Relaxed structures: HfVO4

In HfVO4, every V atom was replaced by Nb or Sn. Each began in the structure of HfVO4, and the atoms and the lattice relaxed within its symmetry.

HfSnO4 (P21/c), held on the lattice of HfVO4, relaxed in PBEsol (VASP):
{"group": "P2_1/c", "cell": {"a": 5.521, "b": 4.691, "c": 5.541, "beta": 113.43}, "sites": [["Hf", "2c", 0, 0, 0.5], ["O", "4e", 0.131, 0.656, 0.3696], ["O", "4e", 0.3704, 0.1603, 0.631], ["Sn", "2b", 0.5, 0, 0]]}
